Computed properties of ZnZr3Ti2 (P4/mmm)

ZnZr3Ti2 was built from MgZr3Ti2 (P4/mmm) by replacing Mg by Zn.

Structure relaxed by r2SCAN in our DFT code. Relaxed separately: the hybrid HSE06 (our DFT code).

Computing times, on virtual CPUs of a shared AMD EPYC server
Method | k-points | One run
r2SCAN (our DFT code) | 13×13×3 | 39 s on 1 CPU
r2SCAN-L (VASP) | 13×13×3 | not given
r2SCAN+SOC (our DFT code) | 13×13×3 | 80 s on 1 CPU
HSE06 (our DFT code) | 11×11×3 | 42 s on 6 CPUs
One run is the wall time to compute the 6-atom cell from scratch, at fixed geometry with those k-points, plus any analysis of its bands, orbitals and charges, which differs between methods.

The plasma energy is the unscreened one, from the bands' slopes on the Fermi surface, which was sampled on a fine grid of its own, and not on the k-mesh. It is not the plasmon's energy, which is shifted by transitions between bands. Among metals that have been measured, Drude fits to optical data mostly come within 10% of such values for simple and noble metals. They are up to about 40% lower for transition metals and their compounds, and lower still for strongly correlated ones. The mean over directions is a root mean square. The product ρλ of resistivity and mean free path follows from the Fermi surface alone, which was sampled on a fine grid of its own, and not on the k-mesh. It assumes one mean free path λ for all electrons, and gives neither ρ nor λ by itself. The smaller it is, the less resistivity a thin film's or wire's surfaces add. As a guide to real films it is rough: among metals that have been measured, fits to resistivity against thickness match it for some, and are larger for most, at times tenfold. The mean over directions is a harmonic one, and can be far from the value in any one direction: here the values in the basal plane and along c differ by a factor of up to 2.1. HSE06 tends to make a metal's bands too wide and its moments too large, so a GGA is often nearer to measurement.

Property | Method and value
Formation energy (eV/atom) | r2SCAN gives −0.045, HSE06 gives −0.019
Volume per atom (Å³) | r2SCAN gives 19.81, HSE06 gives 19.89
Drude plasma energy (mean over directions), in eV | r2SCAN gives 3.71
Resistivity times mean free path, ρλ (mean over directions), in 10⁻¹⁶ Ω m² | r2SCAN gives 10.4

It has no band gap in r2SCAN, and the states at the Fermi level are mainly Zr d and Ti d. It has none in HSE06 either.

At 0 K, r2SCAN finds no imaginary vibration in a supercell of 192 atoms.

The crystal is tetragonal (P4/mmm). Its primitive cell in fractional coordinates:
a, b, c = 3.124, 3.124, 12.18 Å; α, β, γ = 90°, 90°, 90°
Zn 0 0 0
Ti 0 0 0.3264
Ti 0 0 0.6736
Zr 0.5 0.5 0.5
Zr 0.5 0.5 0.1577
Zr 0.5 0.5 0.8423